Relaxed structures: Bi2O2Te

The amount of Sb in Bi2O2Te was varied, by putting it in place of one Bi atom in cells of 45, 25 and 10 atoms. In each cell the atoms and the lattice relaxed.

Bi2O2Te (I4/mmm), relaxed in HSE06 (our DFT code):
{"group": "I4/mmm", "cell": {"a": 3.968, "c": 12.752}, "sites": [["Bi", "4e", 0, 0, 0.3458], ["O", "4d", 0, 0.5, 0.25], ["Te", "2a", 0, 0, 0]]}

Bi2O2Te (I4/mmm), relaxed in HISS+SOC (our DFT code):
{"group": "I4/mmm", "cell": {"a": 3.952, "c": 12.734}, "sites": [["Bi", "4e", 0, 0, 0.3456], ["O", "4d", 0, 0.5, 0.25], ["Te", "2a", 0, 0, 0]]}

Sb substituting for Bi in Bi2O2Te (I4/mmm), 5.56% Sb, relaxed in HSE06 (our DFT code):
{"group": "I4mm", "cell": {"a": 11.886, "c": 12.932}, "sites": [["Bi", "2a", 0, 0, 0.6312], ["Bi", "8c", 0.161, 0.161, 0.8456], ["Bi", "8c", 0.171, 0.171, 0.1563], ["Bi", "8d", 0, 0.3305, 0.6542], ["Bi", "8d", 0, 0.3362, 0.3448], ["O", "4b", 0, 0.5, 0.2563], ["O", "8d", 0, 0.1587, 0.2509], ["O", "8d", 0, 0.1713, 0.751], ["O", "16e", 0.1621, 0.3306, 0.2494], ["Sb", "2a", 0, 0, 0.3244], ["Te", "2a", 0, 0, 0.9806], ["Te", "8c", 0.1671, 0.1671, 0.5153], ["Te", "8d", 0, 0.3326, 0.996]]}

Sb substituting for Bi in Bi2O2Te (I4/mmm), 5.56% Sb, relaxed in PBEsol (our DFT code):
{"group": "I4mm", "cell": {"a": 11.877, "c": 12.645}, "sites": [["Bi", "2a", 0, 0, 0.6444], ["Bi", "8c", 0.1651, 0.1651, 0.847], ["Bi", "8c", 0.1692, 0.1692, 0.1507], ["Bi", "8d", 0, 0.3316, 0.3488], ["Bi", "8d", 0, 0.334, 0.6532], ["O", "4b", 0, 0.5, 0.2536], ["O", "8d", 0, 0.1607, 0.2515], ["O", "8d", 0, 0.1676, 0.7493], ["O", "16e", 0.165, 0.332, 0.2502], ["Sb", "2a", 0, 0, 0.3311], ["Te", "2a", 0, 0, 0.994], ["Te", "8c", 0.1679, 0.1679, 0.5053], ["Te", "8d", 0, 0.3331, 0.9997]]}

Sb substituting for Bi in Bi2O2Te (I4/mmm), 5.56% Sb, relaxed in r2SCAN (our DFT code):
{"group": "I4mm", "cell": {"a": 11.946, "c": 12.946}, "sites": [["Bi", "2a", 0, 0, 0.6343], ["Bi", "8c", 0.1615, 0.1615, 0.8458], ["Bi", "8c", 0.1711, 0.1711, 0.1556], ["Bi", "8d", 0, 0.3308, 0.6541], ["Bi", "8d", 0, 0.3355, 0.3448], ["O", "4b", 0, 0.5, 0.2558], ["O", "8d", 0, 0.159, 0.2508], ["O", "8d", 0, 0.1705, 0.7506], ["O", "16e", 0.1626, 0.3308, 0.2497], ["Sb", "2a", 0, 0, 0.3245], ["Te", "2a", 0, 0, 0.9816], ["Te", "8c", 0.1674, 0.1674, 0.5146], ["Te", "8d", 0, 0.3327, 0.9963]]}

Sb substituting for Bi in Bi2O2Te (I4/mmm), 5.56% Sb, relaxed in HISS+SOC (our DFT code) (doubtful: this method may have relaxed the cell to another structure than the given one):
{"group": "I4mm", "cell": {"a": 11.858, "c": 13.245}, "sites": [["Bi", "2a", 0, 0, 0.6174], ["Bi", "8c", 0.1586, 0.1586, 0.8468], ["Bi", "8c", 0.1703, 0.1703, 0.1631], ["Bi", "8d", 0, 0.3244, 0.6549], ["Bi", "8d", 0, 0.3423, 0.3432], ["O", "4b", 0, 0.5, 0.2605], ["O", "8d", 0, 0.155, 0.2499], ["O", "8d", 0, 0.1771, 0.7535], ["O", "16e", 0.1574, 0.3279, 0.2477], ["Sb", "2a", 0, 0, 0.3212], ["Te", "2a", 0, 0, 0.9683], ["Te", "8c", 0.1669, 0.1669, 0.5228], ["Te", "8d", 0, 0.3314, 0.9884]]}

Sb substituting for Bi in Bi2O2Te (I4/mmm), 10% Sb, relaxed in HSE06 (our DFT code):
{"group": "I4", "cell": {"a": 8.847, "c": 12.817}, "sites": [["Bi", "2a", 0, 0, 0.1543], ["Bi", "8c", 0.0968, 0.3051, 0.6483], ["Bi", "8c", 0.1008, 0.2955, 0.9554], ["O", "4b", 0, 0.5, 0.0494], ["O", "8c", 0.0945, 0.8081, 0.5483], ["O", "8c", 0.1004, 0.7987, 0.0485], ["Sb", "2a", 0, 0, 0.4724], ["Te", "2a", 0, 0, 0.8082], ["Te", "8c", 0.1021, 0.3033, 0.2911]]}

Sb substituting for Bi in Bi2O2Te (I4/mmm), 10% Sb, relaxed in PBEsol (our DFT code):
{"group": "I4", "cell": {"a": 8.848, "c": 12.625}, "sites": [["Bi", "2a", 0, 0, 0.1515], ["Bi", "8c", 0.0989, 0.3031, 0.6494], ["Bi", "8c", 0.1005, 0.2983, 0.952], ["O", "4b", 0, 0.5, 0.0494], ["O", "8c", 0.0955, 0.8072, 0.5479], ["O", "8c", 0.1004, 0.7998, 0.0496], ["Sb", "2a", 0, 0, 0.4672], ["Te", "2a", 0, 0, 0.8045], ["Te", "8c", 0.102, 0.3031, 0.2956]]}

Sb substituting for Bi in Bi2O2Te (I4/mmm), 10% Sb, relaxed in r2SCAN (our DFT code):
{"group": "I4", "cell": {"a": 8.893, "c": 12.858}, "sites": [["Bi", "2a", 0, 0, 0.5541], ["Bi", "8c", 0.0971, 0.3052, 0.048], ["Bi", "8c", 0.1009, 0.2954, 0.355], ["O", "4b", 0, 0.5, 0.4491], ["O", "8c", 0.0949, 0.8084, 0.9484], ["O", "8c", 0.1002, 0.7987, 0.4487], ["Sb", "2a", 0, 0, 0.8725], ["Te", "2a", 0, 0, 0.2094], ["Te", "8c", 0.1024, 0.3033, 0.6913]]}

Sb substituting for Bi in Bi2O2Te (I4/mmm), 10% Sb, relaxed in HISS+SOC (our DFT code) (doubtful: this method may have relaxed the cell to another structure than the given one):
{"group": "I4", "cell": {"a": 8.834, "c": 13.284}, "sites": [["Bi", "2a", 0, 0, 0.1965], ["Bi", "8c", 0.0968, 0.3086, 0.6399], ["Bi", "8c", 0.098, 0.286, 0.9569], ["O", "4b", 0, 0.5, 0.0525], ["O", "8c", 0.0887, 0.8092, 0.5503], ["O", "8c", 0.1086, 0.7848, 0.04], ["Sb", "2a", 0, 0, 0.48], ["Te", "2a", 0, 0, 0.8241], ["Te", "8c", 0.1013, 0.3016, 0.2865]]}

Sb substituting for Bi in Bi2O2Te (I4/mmm), 25% Sb, relaxed in HSE06 (our DFT code):
10
Lattice="-3.9262 3.9262 0 3.9379 3.9379 0 -1.9689 -1.9689 -6.4492" pbc="T T T"
Te -1.963 1.963 -6.341
Te 1.969 1.969 -6.27
Bi 0.006 3.932 -4.683
Bi 0 0 -4.469
O -1.948 0.056 -3.174
O -0.056 1.948 -3.174
O -3.871 1.978 -3.174
O -1.978 3.871 -3.174
Sb -1.963 1.963 -2.229
Bi 1.969 1.969 -2.006

Sb substituting for Bi in Bi2O2Te (I4/mmm), 25% Sb, relaxed in PBEsol (our DFT code):
10
Lattice="-3.9321 3.9321 0 3.9383 3.9383 0 -1.9691 -1.9691 -6.3196" pbc="T T T"
Te -1.966 1.966 -6.276
Te 1.969 1.969 -6.21
Bi 0.003 3.935 -4.542
Bi 0 0 -4.393
O -1.96 0.053 -3.121
O -3.879 1.972 -3.121
O -0.053 1.96 -3.121
O -1.972 3.879 -3.121
Sb -1.966 1.966 -2.121
Bi 1.969 1.969 -1.893

Sb substituting for Bi in Bi2O2Te (I4/mmm), 25% Sb, relaxed in r2SCAN (our DFT code):
10
Lattice="-3.9466 3.9466 0 3.9585 3.9585 0 -1.9793 -1.9793 -6.465" pbc="T T T"
Te -1.973 1.973 -6.365
Te 1.979 1.979 -6.285
Bi 0.006 3.953 -4.686
Bi 0 0 -4.481
O -1.959 0.057 -3.184
O -3.889 1.987 -3.184
O -0.057 1.959 -3.184
O -1.987 3.889 -3.184
Sb -1.973 1.973 -2.232
Bi 1.979 1.979 -2.005

Sb substituting for Bi in Bi2O2Te (I4/mmm), 25% Sb, relaxed in r2SCAN+rVV10 (VASP):
10
Lattice="-3.9357 3.9357 0 3.9449 3.9449 0 -1.9724 -1.9724 -6.3758" pbc="T T T"
Te -1.968 1.968 -6.308
Te 1.972 1.972 -6.231
Bi 0.005 3.94 -4.599
Bi 0 0 -4.425
O -1.959 0.06 -3.144
O -3.876 1.977 -3.144
O -0.06 1.959 -3.144
O -1.977 3.876 -3.144
Sb -1.968 1.968 -2.175
Bi 1.972 1.972 -1.941

Sb substituting for Bi in Bi2O2Te (I4/mmm), 25% Sb, relaxed in HISS+SOC (our DFT code):
10
Lattice="-3.9005 3.9005 0 3.9311 3.9311 0 -1.9656 -1.9656 -6.59" pbc="T T T"
Te -1.95 1.95 -6.427
Te 1.966 1.966 -6.352
Bi 0.015 3.916 -4.936
Bi 0 0 -4.505
O -1.907 0.055 -3.217
O -0.055 1.907 -3.217
O -3.845 1.994 -3.217
O -1.994 3.845 -3.217
Sb -1.95 1.95 -2.323
Bi 1.966 1.966 -2.128
